Relaxed structures: Sn2Ge3Se2Te3

A uniaxial stress strained Sn2Ge3Se2Te3 along [001]. Positive strain is tensile. Indices refer to the conventional cell of the ordered crystal (Imm2). The atoms and the rest of the lattice relaxed, so that the only stress is the imposed one.

Sn2Ge3Se2Te3 (Imm2), unstable to distortion according to a learned potential, relaxed in HSE06:
{"group": "Imm2", "cell": {"a": 4.159, "b": 6.038, "c": 22.228}, "sites": [["Ge", "2a", 0, 0, 0.1972], ["Ge", "2a", 0, 0, 0.3848], ["Ge", "2a", 0, 0, 0.5973], ["Se", "2b", 0, 0.5, 0.2017], ["Se", "2b", 0, 0.5, 0.8109], ["Sn", "2a", 0, 0, 0.7859], ["Sn", "2a", 0, 0, 0.9949], ["Te", "2b", 0, 0.5, 0.0116], ["Te", "2b", 0, 0.5, 0.4014], ["Te", "2b", 0, 0.5, 0.6141]]}

Sn2Ge3Se2Te3 (Imm2), -1.5% uniaxial strain along [001], relaxed in r2SCAN:
{"group": "Imm2", "cell": {"a": 4.187, "b": 6.047, "c": 22.126}, "sites": [["Ge", "2a", 0, 0, 0.197], ["Ge", "2a", 0, 0, 0.3845], ["Ge", "2a", 0, 0, 0.597], ["Se", "2b", 0, 0.5, 0.2025], ["Se", "2b", 0, 0.5, 0.811], ["Sn", "2a", 0, 0, 0.7861], ["Sn", "2a", 0, 0, 0.9948], ["Te", "2b", 0, 0.5, 0.0117], ["Te", "2b", 0, 0.5, 0.4013], ["Te", "2b", 0, 0.5, 0.6141]]}

Sn2Ge3Se2Te3 (Imm2), -1.5% uniaxial strain along [001], relaxed in PBEsol:
{"group": "Imm2", "cell": {"a": 4.196, "b": 5.958, "c": 21.016}, "sites": [["Ge", "2a", 0, 0, 0.203], ["Ge", "2a", 0, 0, 0.389], ["Ge", "2a", 0, 0, 0.5994], ["Se", "2b", 0, 0.5, 0.1964], ["Se", "2b", 0, 0.5, 0.8084], ["Sn", "2a", 0, 0, 0.7868], ["Sn", "2a", 0, 0, 0.9987], ["Te", "2b", 0, 0.5, 0.0053], ["Te", "2b", 0, 0.5, 0.3989], ["Te", "2b", 0, 0.5, 0.614]]}

Sn2Ge3Se2Te3 (Imm2), -1.5% uniaxial strain along [001], relaxed in HSE06:
{"group": "Imm2", "cell": {"a": 4.184, "b": 6.036, "c": 21.898}, "sites": [["Ge", "2a", 0, 0, 0.1982], ["Ge", "2a", 0, 0, 0.3856], ["Ge", "2a", 0, 0, 0.5974], ["Se", "2b", 0, 0.5, 0.2009], ["Se", "2b", 0, 0.5, 0.8107], ["Sn", "2a", 0, 0, 0.7861], ["Sn", "2a", 0, 0, 0.9956], ["Te", "2b", 0, 0.5, 0.0103], ["Te", "2b", 0, 0.5, 0.4011], ["Te", "2b", 0, 0.5, 0.614]]}

Sn2Ge3Se2Te3 (Imm2), +1.5% uniaxial strain along [001], relaxed in r2SCAN:
{"group": "Imm2", "cell": {"a": 4.137, "b": 6.049, "c": 22.8}, "sites": [["Ge", "2a", 0, 0, 0.1954], ["Ge", "2a", 0, 0, 0.3831], ["Ge", "2a", 0, 0, 0.5968], ["Se", "2b", 0, 0.5, 0.204], ["Se", "2b", 0, 0.5, 0.8113], ["Sn", "2a", 0, 0, 0.7857], ["Sn", "2a", 0, 0, 0.9934], ["Te", "2b", 0, 0.5, 0.0139], ["Te", "2b", 0, 0.5, 0.4019], ["Te", "2b", 0, 0.5, 0.6145]]}

Sn2Ge3Se2Te3 (Imm2), +1.5% uniaxial strain along [001], relaxed in PBEsol:
{"group": "Imm2", "cell": {"a": 4.136, "b": 5.961, "c": 21.656}, "sites": [["Ge", "2a", 0, 0, 0.2009], ["Ge", "2a", 0, 0, 0.3873], ["Ge", "2a", 0, 0, 0.5989], ["Se", "2b", 0, 0.5, 0.1983], ["Se", "2b", 0, 0.5, 0.8092], ["Sn", "2a", 0, 0, 0.7865], ["Sn", "2a", 0, 0, 0.9972], ["Te", "2b", 0, 0.5, 0.008], ["Te", "2b", 0, 0.5, 0.3996], ["Te", "2b", 0, 0.5, 0.614]]}

Sn2Ge3Se2Te3 (Imm2), +1.5% uniaxial strain along [001], relaxed in HSE06:
{"group": "Imm2", "cell": {"a": 4.136, "b": 6.038, "c": 22.564}, "sites": [["Ge", "2a", 0, 0, 0.1963], ["Ge", "2a", 0, 0, 0.3841], ["Ge", "2a", 0, 0, 0.5974], ["Se", "2b", 0, 0.5, 0.2025], ["Se", "2b", 0, 0.5, 0.8111], ["Sn", "2a", 0, 0, 0.7857], ["Sn", "2a", 0, 0, 0.9941], ["Te", "2b", 0, 0.5, 0.0129], ["Te", "2b", 0, 0.5, 0.4017], ["Te", "2b", 0, 0.5, 0.6142]]}

Sn2Ge3Se2Te3 (Imm2), +3% uniaxial strain along [001], relaxed in r2SCAN (doubtful):
{"group": "Imm2", "cell": {"a": 4.114, "b": 6.05, "c": 23.137}, "sites": [["Ge", "2a", 0, 0, 0.1948], ["Ge", "2a", 0, 0, 0.3824], ["Ge", "2a", 0, 0, 0.5967], ["Se", "2b", 0, 0.5, 0.2047], ["Se", "2b", 0, 0.5, 0.8114], ["Sn", "2a", 0, 0, 0.7855], ["Sn", "2a", 0, 0, 0.9926], ["Te", "2b", 0, 0.5, 0.015], ["Te", "2b", 0, 0.5, 0.4021], ["Te", "2b", 0, 0.5, 0.6147]]}

Sn2Ge3Se2Te3 (Imm2), +3% uniaxial strain along [001], relaxed in PBEsol:
{"group": "Imm2", "cell": {"a": 4.107, "b": 5.963, "c": 21.976}, "sites": [["Ge", "2a", 0, 0, 0.1999], ["Ge", "2a", 0, 0, 0.3865], ["Ge", "2a", 0, 0, 0.5987], ["Se", "2b", 0, 0.5, 0.1991], ["Se", "2b", 0, 0.5, 0.8094], ["Sn", "2a", 0, 0, 0.7864], ["Sn", "2a", 0, 0, 0.9966], ["Te", "2b", 0, 0.5, 0.0094], ["Te", "2b", 0, 0.5, 0.4], ["Te", "2b", 0, 0.5, 0.614]]}

Sn2Ge3Se2Te3 (Imm2), +3% uniaxial strain along [001], relaxed in HSE06:
{"group": "Imm2", "cell": {"a": 4.112, "b": 6.04, "c": 22.898}, "sites": [["Ge", "2a", 0, 0, 0.1956], ["Ge", "2a", 0, 0, 0.3834], ["Ge", "2a", 0, 0, 0.5972], ["Se", "2b", 0, 0.5, 0.2032], ["Se", "2b", 0, 0.5, 0.8112], ["Sn", "2a", 0, 0, 0.7853], ["Sn", "2a", 0, 0, 0.9935], ["Te", "2b", 0, 0.5, 0.0143], ["Te", "2b", 0, 0.5, 0.4019], ["Te", "2b", 0, 0.5, 0.6144]]}

Sn2Ge3Se2Te3 (Imm2), +3% uniaxial strain along [001], other dimensions held, relaxed in r2SCAN:
{"group": "Imm2", "cell": {"a": 4.161, "b": 6.049, "c": 23.137}, "sites": [["Ge", "2a", 0, 0, 0.1946], ["Ge", "2a", 0, 0, 0.3819], ["Ge", "2a", 0, 0, 0.5968], ["Se", "2b", 0, 0.5, 0.205], ["Se", "2b", 0, 0.5, 0.8114], ["Sn", "2a", 0, 0, 0.7853], ["Sn", "2a", 0, 0, 0.9924], ["Te", "2b", 0, 0.5, 0.0155], ["Te", "2b", 0, 0.5, 0.4023], ["Te", "2b", 0, 0.5, 0.6148]]}

Sn2Ge3Se2Te3 (Imm2), +3% uniaxial strain along [001], other dimensions held, relaxed in PBEsol:
{"group": "Imm2", "cell": {"a": 4.165, "b": 5.96, "c": 21.976}, "sites": [["Ge", "2a", 0, 0, 0.1991], ["Ge", "2a", 0, 0, 0.3859], ["Ge", "2a", 0, 0, 0.599], ["Se", "2b", 0, 0.5, 0.1997], ["Se", "2b", 0, 0.5, 0.8097], ["Sn", "2a", 0, 0, 0.7863], ["Sn", "2a", 0, 0, 0.996], ["Te", "2b", 0, 0.5, 0.0104], ["Te", "2b", 0, 0.5, 0.4], ["Te", "2b", 0, 0.5, 0.6139]]}

Sn2Ge3Se2Te3 (Imm2), +3% uniaxial strain along [001], other dimensions held, relaxed in HSE06:
{"group": "Imm2", "cell": {"a": 4.159, "b": 6.038, "c": 22.898}, "sites": [["Ge", "2a", 0, 0, 0.1953], ["Ge", "2a", 0, 0, 0.3829], ["Ge", "2a", 0, 0, 0.5972], ["Se", "2b", 0, 0.5, 0.2036], ["Se", "2b", 0, 0.5, 0.8113], ["Sn", "2a", 0, 0, 0.7853], ["Sn", "2a", 0, 0, 0.9932], ["Te", "2b", 0, 0.5, 0.0147], ["Te", "2b", 0, 0.5, 0.402], ["Te", "2b", 0, 0.5, 0.6144]]}
